Relaxed structures from a DFT study of 3C-SiC (F-43m) with In on 6.25% of the C sites (3.0×10²¹ cm⁻³); periodic array of neutral dopants, at the undoped r2SCAN lattice

They can include metastable forms, forms that only their symmetry keeps from distorting, and reference structures, such as a clean host or a free molecule. Many lattices were held, and may come from another functional.

A doped cell (InSi16C15, net moment 0.1 μB), relaxed in r2SCAN on the undoped crystal's lattice:
{"group": "I-43m", "cell": {"a": 8.713}, "sites": [["C", "6b", 0, 0, 0.5], ["C", "24g", 0.0008, 0.2571, 0.2571], ["In", "2a", 0, 0, 0], ["Si", "8c", 0.1516, 0.1516, 0.8484], ["Si", "24g", 0.1218, 0.1218, 0.3756]]}
